Computed properties of MoReS4 (P21/m)

MoReS4 was built from MoReTe4 (P21/m; itself made from MoTe2 by substitution) by replacing Te by S.

VASP relaxed the cell in r2SCAN+D3(BJ), with PBE PAW potentials (S, Mo_sv, Re), a 450 eV cutoff, Gaussian smearing of 0.1 eV.

Computing times, on virtual CPUs of a shared Intel Xeon server
Method | k-points | One run
r2SCAN+D3(BJ) (VASP) | 5×10×3 | not given
r2SCAN+D3(BJ) (GPAW) | 5×10×3 | 3.2 min on 8 CPUs
SCAN (VASP) | 5×10×3 | not given
One run is the wall time to compute the 12-atom cell from scratch, at fixed geometry with those k-points, plus any analysis of its bands, orbitals and charges, which differs between methods.

A machine-learned potential finds that this structure, once disturbed, distorts and gains at least 28 meV per atom. The formation energy's elemental references include the S8 molecule. The density of states is a broadened average over interpolated bands, and can be 20% or more from the value at the Fermi level itself.

Property | r2SCAN+D3(BJ)
Formation energy (eV/atom) | −0.744
Volume per atom (Å³) | 18.14
Density of states within 0.4 eV of E_F (states/eV per atom) | 0.27

It has no band gap in r2SCAN+D3(BJ), and the states at the Fermi level are mainly Re d, S p and Mo d.

The crystal is monoclinic (P21/m). Its primitive cell in extended XYZ format, in Å:
12
Lattice="5.681 0 -0.1227 0 3.1666 0 -1.1219 0 12.1225" pbc="T T T"
Mo 1.128 0.792 0.049
Mo 3.431 2.375 11.951
S 2.692 2.375 4.31
S 1.867 0.792 7.69
S 3.325 0.792 1.254
S 1.234 2.375 10.746
S 0.506 2.375 1.707
S 4.053 0.792 10.293
S -0.156 0.792 4.769
S 4.715 2.375 7.231
Re 1.144 2.375 6.053
Re 3.415 0.792 5.947